Relaxed structures: YSc2Pd3

Hydrostatic pressure was applied to YSc2Pd3. The atoms and the lattice relaxed at each pressure.

YSc2Pd3 (P4/mmm), relaxed in r2SCAN (VASP):
{"group": "P4/mmm", "cell": {"a": 3.343, "c": 10.225}, "sites": [["Pd", "1d", 0.5, 0.5, 0.5], ["Pd", "2h", 0.5, 0.5, 0.1894], ["Sc", "2g", 0, 0, 0.3397], ["Y", "1a", 0, 0, 0]]}

YSc2Pd3 (P4/mmm), at 2.5 GPa, relaxed in r2SCAN (VASP):
{"group": "P4/mmm", "cell": {"a": 3.319, "c": 10.157}, "sites": [["Pd", "1d", 0.5, 0.5, 0.5], ["Pd", "2h", 0.5, 0.5, 0.189], ["Sc", "2g", 0, 0, 0.3397], ["Y", "1a", 0, 0, 0]]}

YSc2Pd3 (P4/mmm), at 2.5 GPa, relaxed in PBEsol (GPAW):
{"group": "P4/mmm", "cell": {"a": 3.283, "c": 10.07}, "sites": [["Pd", "1d", 0.5, 0.5, 0.5], ["Pd", "2h", 0.5, 0.5, 0.189], ["Sc", "2g", 0, 0, 0.3398], ["Y", "1a", 0, 0, 0]]}

YSc2Pd3 (P4/mmm), at 5 GPa, relaxed in r2SCAN (VASP):
{"group": "P4/mmm", "cell": {"a": 3.297, "c": 10.097}, "sites": [["Pd", "1d", 0.5, 0.5, 0.5], ["Pd", "2h", 0.5, 0.5, 0.1887], ["Sc", "2g", 0, 0, 0.3397], ["Y", "1a", 0, 0, 0]]}

YSc2Pd3 (P4/mmm), at 5 GPa, relaxed in PBEsol (GPAW):
{"group": "P4/mmm", "cell": {"a": 3.261, "c": 10.012}, "sites": [["Pd", "1d", 0.5, 0.5, 0.5], ["Pd", "2h", 0.5, 0.5, 0.1887], ["Sc", "2g", 0, 0, 0.3398], ["Y", "1a", 0, 0, 0]]}

YSc2Pd3 (P4/mmm), at 10 GPa, relaxed in r2SCAN (VASP):
{"group": "P4/mmm", "cell": {"a": 3.258, "c": 9.99}, "sites": [["Pd", "1d", 0.5, 0.5, 0.5], ["Pd", "2h", 0.5, 0.5, 0.1882], ["Sc", "2g", 0, 0, 0.3397], ["Y", "1a", 0, 0, 0]]}

YSc2Pd3 (P4/mmm), at 10 GPa, relaxed in PBEsol (GPAW):
{"group": "P4/mmm", "cell": {"a": 3.223, "c": 9.911}, "sites": [["Pd", "1d", 0.5, 0.5, 0.5], ["Pd", "2h", 0.5, 0.5, 0.1882], ["Sc", "2g", 0, 0, 0.3397], ["Y", "1a", 0, 0, 0]]}
